Relaxed structures: WSi3C4

Films of WSi3C4 with (010) faces were cut to different thicknesses. Each has the bulk's composition, and bare surfaces. Indices refer to the conventional cell of the ordered crystal (Cm). The in-plane lattice was held at the bulk's, and all atoms relaxed.

WSi3C4 (Cm), relaxed in PBEsol (GPAW):
{"group": "Cm", "cell": {"a": 10.57, "b": 3.081, "c": 5.503, "beta": 99.02}, "sites": [["C", "2a", 0.0042, 0.5, 0.4824], ["C", "2a", 0.0077, 0, 0.0169], ["C", "2a", 0.238, 0, 0.7501], ["C", "2a", 0.2532, 0.5, 0.2543], ["Si", "2a", 0.1869, 0.5, 0.5613], ["Si", "2a", 0.1904, 0, 0.0699], ["Si", "2a", 0.4357, 0.5, 0.3157], ["W", "2a", 0.434, 0, 0.7995]]}

The (010) surface of WSi3C4 (Cm), 4.6 Å film, relaxed in r2SCAN (VASP):
24
Lattice="5.522 0.0161 0 -1.6293 10.4686 0 0 0 16.0757" pbc="T T F"
C 4.511 5.124 6.406
C 2.844 7.843 6.477
C 1.056 10.409 6.548
W 0.956 0.702 6.638
C 1.032 2.603 6.595
Si 4.923 3.427 6.838
Si 3.032 6.084 6.796
Si 1.261 8.599 6.76
Si 3.589 0.672 8.038
C 3.744 2.539 8.038
Si 2.018 3.311 8.038
C 1.924 5.193 8.038
W -0.098 5.741 8.038
C 0.085 7.902 8.038
Si 3.772 8.426 8.038
C 3.653 10.336 8.038
Si 4.923 3.427 9.238
Si 3.032 6.084 9.28
Si 1.261 8.599 9.316
W 0.956 0.702 9.438
C 1.032 2.603 9.481
C 1.056 10.409 9.527
C 2.844 7.843 9.598
C 4.511 5.124 9.67

The (010) surface of WSi3C4 (Cm), 4.6 Å film, relaxed in PBEsol (GPAW):
24
Lattice="5.5036 -0.0007 0 -1.6556 10.4389 0 0 0 16.0757" pbc="T T F"
C 4.496 5.101 6.41
C 2.825 7.814 6.468
C 1.009 10.374 6.529
W 0.942 0.696 6.645
C 1.031 2.592 6.58
Si 4.899 3.392 6.821
Si 2.994 6.046 6.775
Si 1.227 8.565 6.75
Si 3.551 0.659 8.038
C 3.732 2.52 8.038
Si 2.005 3.281 8.038
C 1.89 5.167 8.038
W -0.092 5.746 8.038
C 0.054 7.863 8.038
Si 3.731 8.395 8.038
C 3.6 10.295 8.038
Si 4.899 3.392 9.255
Si 2.994 6.046 9.301
Si 1.227 8.565 9.325
W 0.942 0.696 9.431
C 1.031 2.592 9.495
C 1.009 10.374 9.547
C 2.825 7.814 9.608
C 4.496 5.101 9.666

The (010) surface of WSi3C4 (Cm), 6.2 Å film, relaxed in r2SCAN (VASP):
32
Lattice="5.522 0.0161 0 -1.6293 10.4686 0 0 0 17.6136" pbc="T T F"
C 2.841 7.766 6.529
C 1.091 10.384 6.457
W 0.995 0.742 6.59
C 0.944 2.673 6.594
C 4.652 5.189 6.589
Si 1.281 8.608 6.699
Si 4.847 3.434 6.819
Si 3.075 6.012 6.79
Si 3.561 0.666 7.935
Si 3.795 8.443 7.936
C 3.661 10.336 7.901
C 3.718 2.569 8.029
Si 1.95 3.282 7.992
C 1.978 5.177 8.04
C 0.122 7.943 7.992
W 0.099 5.912 8.229
W 0.914 0.678 9.385
C 0.937 2.709 9.622
C 2.903 7.803 9.584
Si 1.135 8.516 9.621
C 1.163 10.411 9.573
Si 4.61 3.209 9.678
C 4.476 5.102 9.713
Si 2.746 5.9 9.679
Si 3.889 0.777 10.823
Si 4.033 8.668 10.794
Si 2.096 3.374 10.914
W 0.18 5.976 11.024
C 0.13 7.907 11.02
C 3.838 10.424 11.024
C 3.656 2.532 11.085
C 1.905 5.15 11.156

The (010) surface of WSi3C4 (Cm), 6.2 Å film, relaxed in PBEsol (GPAW):
32
Lattice="5.5036 -0.0007 0 -1.6556 10.4389 0 0 0 17.6136" pbc="T T F"
C 1.046 10.356 6.425
C 2.828 7.743 6.499
W 0.976 0.726 6.584
C 0.944 2.648 6.569
C 4.639 5.168 6.581
Si 1.26 8.582 6.703
Si 4.829 3.405 6.823
Si 3.051 5.983 6.791
Si 3.522 0.658 7.934
Si 3.76 8.404 7.942
C 3.608 10.299 7.905
C 3.699 2.549 8.038
Si 1.931 3.253 7.996
C 1.941 5.15 8.039
C 0.102 7.909 7.996
W 0.076 5.89 8.233
W 0.903 0.67 9.381
C 0.929 2.69 9.617
C 2.871 7.769 9.576
Si 1.103 8.473 9.617
C 1.113 10.37 9.574
Si 4.588 3.184 9.672
C 4.436 5.08 9.709
Si 2.694 5.877 9.68
Si 3.878 0.763 10.822
Si 4.001 8.625 10.791
Si 2.088 3.362 10.911
W 0.149 5.945 11.03
C 0.116 7.868 11.045
C 3.812 10.388 11.033
C 3.656 2.523 11.114
C 1.874 5.137 11.189

The (010) surface of WSi3C4 (Cm), 7.7 Å film, relaxed in r2SCAN (VASP):
40
Lattice="5.522 0.0161 0 -1.6293 10.4686 0 0 0 19.1514" pbc="T T F"
C 4.67 5.191 6.479
C 2.847 7.798 6.54
C 1.132 10.411 6.523
C 0.919 2.624 6.589
W 1.002 0.71 6.665
Si 3.097 6.031 6.717
Si 1.283 8.63 6.711
Si 4.827 3.424 6.757
Si 3.621 0.664 7.987
C 3.711 2.573 8.027
Si 1.932 3.271 7.983
C 1.991 5.166 7.96
C 0.09 7.957 7.995
Si 3.772 8.469 7.992
W 0.111 5.905 8.131
C 3.73 10.374 8.072
W 1.009 0.736 9.576
C 0.989 2.779 9.576
Si 4.621 3.222 9.576
C 4.499 5.093 9.576
Si 2.729 5.896 9.576
C 2.897 7.812 9.576
Si 1.09 8.481 9.576
C 1.219 10.425 9.576
W 0.111 5.905 11.02
C 3.711 2.573 11.124
C 3.73 10.374 11.079
Si 3.621 0.664 11.164
Si 1.932 3.271 11.168
C 1.991 5.166 11.192
C 0.09 7.957 11.157
Si 3.772 8.469 11.16
Si 4.827 3.424 12.394
Si 3.097 6.031 12.434
Si 1.283 8.63 12.441
W 1.002 0.71 12.487
C 0.919 2.624 12.562
C 2.847 7.798 12.612
C 1.132 10.411 12.628
C 4.67 5.191 12.672

The (010) surface of WSi3C4 (Cm), 7.7 Å film, relaxed in PBEsol (GPAW):
40
Lattice="5.5036 -0.0007 0 -1.6556 10.4389 0 0 0 19.1514" pbc="T T F"
C 4.651 5.166 6.472
C 2.833 7.782 6.508
C 1.081 10.384 6.502
W 0.977 0.692 6.646
C 0.921 2.598 6.57
Si 3.07 6.009 6.717
Si 1.256 8.6 6.713
Si 4.808 3.391 6.753
Si 3.591 0.657 7.986
C 3.693 2.555 8.027
Si 1.918 3.248 7.985
C 1.957 5.148 7.959
C 0.071 7.917 7.996
Si 3.739 8.428 7.993
W 0.082 5.874 8.118
C 3.69 10.339 8.081
W 0.993 0.725 9.576
C 0.978 2.756 9.576
Si 4.604 3.193 9.576
C 4.472 5.068 9.576
Si 2.702 5.875 9.576
C 2.864 7.781 9.576
Si 1.065 8.451 9.576
C 1.171 10.384 9.576
W 0.082 5.874 11.034
C 3.693 2.555 11.125
C 3.69 10.339 11.071
Si 3.591 0.657 11.166
Si 1.918 3.248 11.167
C 1.957 5.148 11.192
C 0.071 7.917 11.155
Si 3.739 8.428 11.159
Si 4.808 3.391 12.398
Si 3.07 6.009 12.435
Si 1.256 8.6 12.439
W 0.977 0.692 12.505
C 0.921 2.598 12.581
C 2.833 7.782 12.644
C 1.081 10.384 12.649
C 4.651 5.166 12.679
